Relaxed structures: PdSi

One point defect at a time was put into PdSi: Si vacancy; Pd vacancy. The perfect cell has 32 atoms. Its lattice was held, and the atoms relaxed.

A neutral Si vacancy in PdSi (Pnma), 32-atom cell, relaxed in PBE (VASP):
31
Lattice="-5.6168 0 -6.1938 5.6168 0 -6.1938 5.6168 -6.9201 0" pbc="T T T"
Pd -0.015 -0.867 -11.201
Pd 2.81 -4.297 -10.496
Si 6.631 -6.055 -9.73
Si 1.011 -2.58 -9.737
Si 4.588 -4.356 -8.81
Si -1.029 -0.834 -8.81
Pd 2.77 -6.055 -8.153
Pd 8.478 -6.055 -8.107
Pd 2.821 -2.599 -8.088
Pd 5.638 -6.055 -7.416
Pd 0.019 -2.59 -7.392
Pd 5.636 -2.601 -7.392
Si 1.884 -4.391 -6.604
Si 7.414 -4.334 -6.639
Si 1.797 -0.856 -6.639
Si -3.733 -0.799 -6.604
Si 9.431 -6.055 -5.747
Si 3.803 -2.667 -5.74
Si -1.814 -2.523 -5.74
Pd -0.015 -4.323 -5.007
Pd 5.607 -4.267 -4.99
Pd -0.01 -0.923 -4.99
Pd 2.738 -4.328 -4.258
Pd -2.879 -0.862 -4.258
Pd 2.81 -0.893 -4.302
Si 6.586 -6.055 -3.613
Si 1.011 -2.61 -3.543
Si 4.617 -4.332 -2.681
Si -1 -0.858 -2.681
Pd 2.821 -2.591 -1.894
Pd 5.645 -6.055 -1.191

A neutral Pd vacancy in PdSi (Pnma), 32-atom cell, relaxed in PBE (VASP):
31
Lattice="-5.6168 0 -6.1938 5.6168 0 -6.1938 5.6168 -6.9201 0" pbc="T T T"
Pd -0.039 -0.839 -11.206
Pd 2.778 -4.302 -10.433
Si 1.002 -2.569 -9.75
Si 6.657 -6.055 -9.675
Si 4.602 -4.3 -8.847
Si -1.014 -0.89 -8.847
Pd 2.832 -6.055 -8.07
Pd 2.816 -2.465 -8.096
Pd 5.647 -6.055 -7.41
Pd 0.011 -2.595 -7.378
Pd 5.628 -2.595 -7.378
Si 7.489 -4.51 -6.683
Si 1.872 -0.68 -6.683
Si 1.821 -4.27 -6.643
Si -3.796 -0.92 -6.643
Si 9.323 -6.055 -5.913
Si 3.823 -6.055 -5.757
Si -1.825 -2.566 -5.721
Si 3.792 -2.624 -5.721
Pd -0.039 -4.351 -5.012
Pd 5.623 -4.335 -5.012
Pd 0.006 -0.855 -5.012
Pd 2.789 -4.437 -4.256
Pd -2.828 -0.754 -4.256
Pd 2.778 -0.888 -4.239
Si 1.002 -2.621 -3.556
Si 6.638 -6.055 -3.535
Si 4.604 -4.347 -2.62
Si -1.013 -0.843 -2.62
Pd 2.816 -2.725 -1.902
Pd 5.623 -6.055 -1.22
